Relaxed structures: InAlAsSb

In InAlAsSb, every Sb atom was replaced by P or Bi. Each began in the structure of InAlAsSb, and the atoms and the lattice relaxed within its symmetry.

InAlAsSb (Pm), relaxed in PBE (our DFT code):
{"group": "Pm", "cell": {"a": 6.186, "b": 4.371, "c": 8.762, "beta": 90.05}, "sites": [["Al", "1a", 0.9792, 0, 0.4944], ["Al", "1b", 0.5172, 0.5, 0.2588], ["As", "1a", 0.7334, 0, 0.2642], ["As", "1a", 0.7677, 0, 0.7383], ["In", "1a", 0.9844, 0, 0.008], ["In", "1b", 0.5165, 0.5, 0.7393], ["Sb", "1b", 0.2307, 0.5, 0.4869], ["Sb", "1b", 0.2708, 0.5, 0.0102]]}

InAlAsSb (Pm), relaxed in r2SCAN (our DFT code):
{"group": "Pm", "cell": {"a": 6.122, "b": 4.328, "c": 8.669, "beta": 90.04}, "sites": [["Al", "1a", 0.9796, 0, 0.4947], ["Al", "1b", 0.5177, 0.5, 0.2582], ["As", "1a", 0.734, 0, 0.2637], ["As", "1a", 0.767, 0, 0.7385], ["In", "1a", 0.984, 0, 0.0074], ["In", "1b", 0.5165, 0.5, 0.74], ["Sb", "1b", 0.2318, 0.5, 0.4874], ["Sb", "1b", 0.2694, 0.5, 0.01]]}

InAlAsSb (Pm), relaxed in revPBE+D3(BJ) (CP2K):
{"group": "Pm", "cell": {"a": 6.071, "b": 4.296, "c": 8.613, "beta": 90.08}, "sites": [["Al", "1a", 0.9799, 0, 0.4941], ["Al", "1b", 0.5173, 0.5, 0.2588], ["As", "1a", 0.7312, 0, 0.2657], ["As", "1a", 0.77, 0, 0.7382], ["In", "1a", 0.9837, 0, 0.0098], ["In", "1b", 0.5166, 0.5, 0.7379], ["Sb", "1b", 0.2294, 0.5, 0.4853], ["Sb", "1b", 0.272, 0.5, 0.0102]]}

InAlAsP (Pm), relaxed in PBE (our DFT code):
{"group": "Pm", "cell": {"a": 5.829, "b": 4.122, "c": 8.261, "beta": 90.03}, "sites": [["Al", "1a", 0.0076, 0, 0.5088], ["Al", "1b", 0.4888, 0.5, 0.7434], ["As", "1a", 0.7293, 0, 0.7349], ["As", "1a", 0.7722, 0, 0.2621], ["In", "1a", 0.0081, 0, 0.9891], ["In", "1b", 0.4927, 0.5, 0.259], ["P", "1b", 0.2312, 0.5, 0.5153], ["P", "1b", 0.2701, 0.5, 0.9875]]}

InAlAsBi (Pm), relaxed in revPBE+D3(BJ) (CP2K):
{"group": "Pm", "cell": {"a": 6.182, "b": 4.35, "c": 8.747, "beta": 90.14}, "sites": [["Al", "1a", 0.9731, 0, 0.4961], ["Al", "1b", 0.5244, 0.5, 0.2593], ["As", "1a", 0.7325, 0, 0.2669], ["As", "1a", 0.7694, 0, 0.7389], ["Bi", "1b", 0.2287, 0.5, 0.4839], ["Bi", "1b", 0.2737, 0.5, 0.0092], ["In", "1a", 0.9767, 0, 0.0103], ["In", "1b", 0.5216, 0.5, 0.7354]]}

InAlAsBi (Pm), held on the lattice of InAlAsSb, relaxed in PBE (our DFT code):
{"group": "Pm", "cell": {"a": 6.186, "b": 4.371, "c": 8.762, "beta": 90.05}, "sites": [["Al", "1a", 0.9713, 0, 0.497], ["Al", "1b", 0.5263, 0.5, 0.2589], ["As", "1a", 0.7335, 0, 0.2659], ["As", "1a", 0.7675, 0, 0.7402], ["Bi", "1b", 0.2285, 0.5, 0.4841], ["Bi", "1b", 0.2732, 0.5, 0.0088], ["In", "1a", 0.9773, 0, 0.0096], ["In", "1b", 0.5224, 0.5, 0.7355]]}
